Relaxed structures: Mg3SnSeTe3

In Mg3SnSeTe3, every Mg atom was replaced by Ge, Cd or Hg. Each began in the structure of Mg3SnSeTe3, and the atoms and the lattice relaxed within its symmetry.

Mg3SnSeTe3 (R3m), relaxed in r2SCAN (our DFT code):
{"group": "R3m", "cell": {"a": 4.214, "c": 41.449}, "sites": [["Mg", "3a", 0, 0, 0.1226], ["Mg", "3a", 0, 0, 0.373], ["Mg", "3a", 0, 0, 0.6235], ["Se", "3a", 0, 0, 0.2563], ["Sn", "3a", 0, 0, 0.8787], ["Te", "3a", 0, 0, 0.4976], ["Te", "3a", 0, 0, 0.7489], ["Te", "3a", 0, 0, 0.9994]]}

Mg3SnSeTe3 (R3m), relaxed in LDA (SIESTA):
{"group": "R3m", "cell": {"a": 4.172, "c": 40.82}, "sites": [["Mg", "3a", 0, 0, 0.1229], ["Mg", "3a", 0, 0, 0.3731], ["Mg", "3a", 0, 0, 0.6235], ["Se", "3a", 0, 0, 0.2561], ["Sn", "3a", 0, 0, 0.8788], ["Te", "3a", 0, 0, 0.4975], ["Te", "3a", 0, 0, 0.7489], ["Te", "3a", 0, 0, 0.9991]]}

Ge3SnSeTe3 (R3m), relaxed in PBEsol (our DFT code):
{"group": "R3m", "cell": {"a": 4.173, "c": 41.766}, "sites": [["Ge", "3a", 0, 0, 0.126], ["Ge", "3a", 0, 0, 0.3765], ["Ge", "3a", 0, 0, 0.6267], ["Se", "3a", 0, 0, 0.251], ["Sn", "3a", 0, 0, 0.8816], ["Te", "3a", 0, 0, 0.4956], ["Te", "3a", 0, 0, 0.7462], ["Te", "3a", 0, 0, 0.9965]]}

Ge3SnSeTe3 (R3m), relaxed in LDA (SIESTA):
{"group": "R3m", "cell": {"a": 4.169, "c": 41.662}, "sites": [["Ge", "3a", 0, 0, 0.3733], ["Ge", "3a", 0, 0, 0.6237], ["Ge", "3a", 0, 0, 0.8742], ["Se", "3a", 0, 0, 0.7488], ["Sn", "3a", 0, 0, 0.1188], ["Te", "3a", 0, 0, 0.0033], ["Te", "3a", 0, 0, 0.2536], ["Te", "3a", 0, 0, 0.5043]]}

Cd3SnSeTe3 (R3m), unstable to distortion according to a learned potential, relaxed in LDA (SIESTA):
{"group": "R3m", "cell": {"a": 4.197, "c": 40.569}, "sites": [["Cd", "3a", 0, 0, 0.3764], ["Cd", "3a", 0, 0, 0.6267], ["Cd", "3a", 0, 0, 0.8768], ["Se", "3a", 0, 0, 0.7457], ["Sn", "3a", 0, 0, 0.1211], ["Te", "3a", 0, 0, 0.0017], ["Te", "3a", 0, 0, 0.2507], ["Te", "3a", 0, 0, 0.5011]]}

Hg3SnSeTe3 (R3m), unstable to distortion according to a learned potential, relaxed in PBEsol (our DFT code):
{"group": "R3m", "cell": {"a": 4.238, "c": 41.315}, "sites": [["Hg", "3a", 0, 0, 0.1235], ["Hg", "3a", 0, 0, 0.3736], ["Hg", "3a", 0, 0, 0.6242], ["Se", "3a", 0, 0, 0.2509], ["Sn", "3a", 0, 0, 0.8789], ["Te", "3a", 0, 0, 0.5013], ["Te", "3a", 0, 0, 0.7498], ["Te", "3a", 0, 0, 0.9978]]}

Hg3SnSeTe3 (R3m), unstable to distortion according to a learned potential, relaxed in LDA (SIESTA):
{"group": "R3m", "cell": {"a": 4.194, "c": 40.557}, "sites": [["Hg", "3a", 0, 0, 0.3762], ["Hg", "3a", 0, 0, 0.6265], ["Hg", "3a", 0, 0, 0.8764], ["Se", "3a", 0, 0, 0.747], ["Sn", "3a", 0, 0, 0.121], ["Te", "3a", 0, 0, 0.002], ["Te", "3a", 0, 0, 0.2506], ["Te", "3a", 0, 0, 0.5003]]}

Cd3SnSeTe3 (R3m), held on the lattice of Mg3SnSeTe3, relaxed in r2SCAN (our DFT code):
{"group": "R3m", "cell": {"a": 4.215, "c": 41.447}, "sites": [["Cd", "3a", 0, 0, 0.1236], ["Cd", "3a", 0, 0, 0.3734], ["Cd", "3a", 0, 0, 0.6233], ["Se", "3a", 0, 0, 0.253], ["Sn", "3a", 0, 0, 0.8789], ["Te", "3a", 0, 0, 0.5001], ["Te", "3a", 0, 0, 0.7496], ["Te", "3a", 0, 0, 0.9981]]}

Cd3SnSeTe3 (R3m), held on the lattice of Mg3SnSeTe3, relaxed in PBEsol (our DFT code):
{"group": "R3m", "cell": {"a": 4.185, "c": 40.986}, "sites": [["Cd", "3a", 0, 0, 0.3765], ["Cd", "3a", 0, 0, 0.6266], ["Cd", "3a", 0, 0, 0.8765], ["Se", "3a", 0, 0, 0.7468], ["Sn", "3a", 0, 0, 0.1211], ["Te", "3a", 0, 0, 0.0019], ["Te", "3a", 0, 0, 0.2504], ["Te", "3a", 0, 0, 0.5001]]}

Cd3SnSeTe3 (R3m), held on the lattice of Mg3SnSeTe3, relaxed in LDA (SIESTA):
{"group": "R3m", "cell": {"a": 4.173, "c": 40.805}, "sites": [["Cd", "3a", 0, 0, 0.1232], ["Cd", "3a", 0, 0, 0.3734], ["Cd", "3a", 0, 0, 0.6237], ["Se", "3a", 0, 0, 0.2543], ["Sn", "3a", 0, 0, 0.8789], ["Te", "3a", 0, 0, 0.4989], ["Te", "3a", 0, 0, 0.7493], ["Te", "3a", 0, 0, 0.9984]]}
